Crystal record: FePd5Sn (P4/mmm)

FePd5Sn was modelled from FePd5Sb (P4/mmm) by replacing Sb by Sn.

Structure relaxed by r2SCAN in a DFT program. Relaxed separately: the hybrid HSE06 and PBEsol.

Computing times, on virtual CPUs of a shared AMD EPYC server
Method | k-points | One run
r2SCAN | 9×9×2 | 2 min on 2 CPUs
PBEsol | 9×9×2 | 2 min on 1 CPU
r2SCAN+rVV10 | 9×9×2 | 80 s on 2 CPUs
HSE03 | 9×9×2 | 86 s on 16 CPUs
HSE06 | 9×9×2 | 84 s on 16 CPUs
PBEsol+DMFT (w2dynamics) | 10×10×6 | not given
One run is the wall time to compute the 14-atom cell from scratch, at fixed geometry with those k-points, plus any analysis of its bands, orbitals and charges, which differs between methods. DMFT's k-points and times are for primitive cells, which can have fewer atoms, and one run covers its bands and all the iterations of its loop.

HSE06 tends to make a metal's bands too wide and its moments too large, so a GGA is often nearer to measurement. The density of states is a broadened average over interpolated bands, and can be 20% or more from the value at the Fermi level itself. Bulk FePd5Sn was computed with one antiparallel order, which can lower its symmetry. At its relaxed geometry under PBEsol, the parallel order ends about 20 meV per magnetic atom lower, so the moment, gap and stability given are not the ground state's.

data_FePd5Sn
_symmetry_space_group_name_H-M 'P4/mmm'
_symmetry_Int_Tables_number 123
_cell_length_a 3.953
_cell_length_b 3.953
_cell_length_c 7.346
_cell_angle_alpha 90
_cell_angle_beta 90
_cell_angle_gamma 90
loop_
_atom_site_label
_atom_site_fract_x
_atom_site_fract_y
_atom_site_fract_z
Fe1 0 0 0
Pd1 0.5 0.5 0
Pd2 0 0.5 0.2539
Sn1 0.5 0.5 0.5

At 0 K, PBEsol finds no imaginary vibration at the zone centre.

Property | Method and value
Formation energy (eV/atom) | r2SCAN gives −0.281, HSE06 gives −0.478, PBEsol gives −0.230
Volume per atom (Å³) | r2SCAN gives 16.40, HSE06 gives 16.44, PBEsol gives 16.01
Bulk modulus (GPa) | r2SCAN gives 154, PBEsol gives 165
Density of states within 0.4 eV of E_F (states/eV per atom) | r2SCAN gives 0.44, HSE06 gives 0.25, PBEsol gives 0.59
Shear modulus (GPa) | r2SCAN gives 57, PBEsol gives 60
Debye temperature from elasticity (K) | r2SCAN gives 310, PBEsol gives 318

It has no band gap in r2SCAN, and the states at the Fermi level are mainly Pd d and Fe d. It has none in HSE03 or HSE06 either. Dynamical mean-field theory (PBEsol+DMFT in w2dynamics; U = 6.6 eV and J = 0.82 eV on Fe d; U = 5.1 eV and J = 0.7 eV on Pd d) describes the paramagnet at 600 K. Such results depend on U and J. The paramagnet is a metal whose carriers scatter strongly off the large moments of Fe, so no mass enhancement is given. It has unscreened d moments of up to 3.1 μB.